BaPdZn2 (R-3m)

BaPdZn2 was built from BaCuZn2 (R-3m) by replacing Cu by Pd.

Method
r2SCAN: meta-GGA DFT (our DFT code), gave the structure
HSE06: hybrid DFT (our DFT code), relaxed for itself

Computing times, on virtual CPUs of a shared AMD EPYC server
Method | k-points | One run
r2SCAN (our DFT code) | 10×10×10 | 54 s on 1 CPU
SCAN (VASP) | 10×10×10 | not given
OFR2 (VASP) | 10×10×10 | not given
HSE06 (our DFT code) | 8×8×8 | 64 s on 6 CPUs
HISS+SOC (our DFT code) | 8×8×8 | 1.9 min on 16 CPUs
One run is the wall time to compute the 4-atom cell from scratch, at fixed geometry with those k-points, plus any analysis of its bands, orbitals and charges, which differs between methods.

The plasma energy is the unscreened one, from the bands' slopes on the Fermi surface, which was sampled on a fine grid of its own, and not on the k-mesh. It is not the plasmon's energy, which is shifted by transitions between bands. Among metals that have been measured, Drude fits to optical data mostly come within 10% of such values for simple and noble metals. They are up to about 40% lower for transition metals and their compounds, and lower still for strongly correlated ones. The mean over directions is a root mean square, and can be far from the value in any one direction: here the values in the basal plane and along c differ by a factor of up to 2.1. The resistivity is only the part that phonons cause in a perfect, ordered crystal, by the Boltzmann equation with harmonic phonons and no thermal expansion. In tests, half of 74 compounds measured 1.1 to 2 times r2SCAN's value, or 1.2 to 2.1 times PBEsol's, in part from their defects. A quarter measured more, carbides often several times as much, and a few about a third less than was computed. The mean over directions is the inverse of the mean conductivity, and is near a polycrystal's value. HSE06 tends to make a metal's bands too wide and its moments too large, so a GGA is often nearer to measurement.

Structure
data_BaPdZn2
_symmetry_space_group_name_H-M 'R-3m'
_symmetry_Int_Tables_number 166
_cell_length_a 4.42
_cell_length_b 4.42
_cell_length_c 17.108
_cell_angle_alpha 90
_cell_angle_beta 90
_cell_angle_gamma 120
loop_
_atom_site_label
_atom_site_fract_x
_atom_site_fract_y
_atom_site_fract_z
Pd1 0 0 0.5
Zn1 0 0 0.1928
Ba1 0 0 0

Properties
Formation energy (eV/atom): r2SCAN gives −0.459, HSE06 gives −0.491
Volume per atom (Å³): r2SCAN gives 24.12, HSE06 gives 24.83
Resistivity from phonons at 300 K (mean over directions), in μΩ cm: r2SCAN gives 31.4
Drude plasma energy (mean over directions), in eV: r2SCAN gives 4.75

It has no band gap in r2SCAN. It has none in HSE06 or HISS+SOC either.

Stability
At 0 K, r2SCAN finds no imaginary vibration in a supercell of 256 atoms.